Computed properties of Rh2Cu5 (C2/c)

The starting structure is a calculated one from the Alexandria database (agm005531876).

Method
We optimised the atoms and lattice with plane-wave r2SCAN in our DFT code, keeping the symmetry. We then ran the hybrid HSE06 (our DFT code) on the result. For comparison we relaxed it with PBEsol (our DFT code).

Computing times, on virtual CPUs of a shared AMD EPYC server
Method | k-points | One run
r2SCAN (our DFT code) | 7×7×4 | 2.5 min on 1 CPU
r2SCAN (VASP) | 7×7×4 | not given
PBEsol (our DFT code) | 7×7×4 | 75 s on 2 CPUs
r2SCAN+D3(BJ) (our DFT code) | 7×7×4 | 85 s on 1 CPU
mBEEF (VASP) | 7×7×4 | not given
HSE06 (our DFT code) | 7×7×4 | 90 s on 12 CPUs
HSEsol (our DFT code) | 7×7×4 | 2.4 min on 12 CPUs
One run is the wall time to compute the 14-atom cell from scratch, at fixed geometry with those k-points, plus any analysis of its bands, orbitals and charges, which differs between methods.

HSE06 tends to make a metal's bands too wide and its moments too large, so a GGA is often nearer to measurement. The density of states is a broadened average over interpolated bands, and can be 20% or more from the value at the Fermi level itself.

Structure
The crystal is monoclinic (C2/c). Its primitive cell in extended XYZ format, in Å:
14
Lattice="5.7234 -2.2277 -0.0092 5.7234 2.2277 -0.0092 -0.3733 0 6.7291" pbc="T T T"
Cu 5.443 0.741 5.038
Cu 5.63 -0.741 1.673
Cu 7.044 -0.737 6.493
Cu 4.03 0.737 0.217
Cu 3.843 -0.737 3.582
Cu 7.23 0.737 3.129
Cu 2.34 0.758 2.144
Cu 8.733 -0.758 4.567
Cu 8.92 0.758 1.202
Cu 2.153 -0.758 5.508
Rh 6.329 -1.468 4.086
Rh 4.744 1.468 2.624
Rh 4.557 -1.468 5.989
Rh 6.516 1.468 0.722

Properties
Property | Method and value
Formation energy (eV/atom) | r2SCAN gives 0.061, PBEsol gives 0.079
Volume per atom (Å³) | r2SCAN gives 12.26, PBEsol gives 12.10
Bulk modulus (GPa) | PBEsol gives 197
Density of states within 0.4 eV of E_F (states/eV per atom) | r2SCAN gives 0.91, HSE06 gives 0.51, PBEsol gives 0.97
Shear modulus (GPa) | PBEsol gives 58
Debye temperature from elasticity (K) | PBEsol gives 348

It has no band gap in r2SCAN, and the states at the Fermi level are mainly Rh d and Cu d. It has none in HSE06 or HSEsol either.

Stability
At 0 K, PBEsol finds no imaginary vibration at the zone centre. In r2SCAN it is unstable against its elements.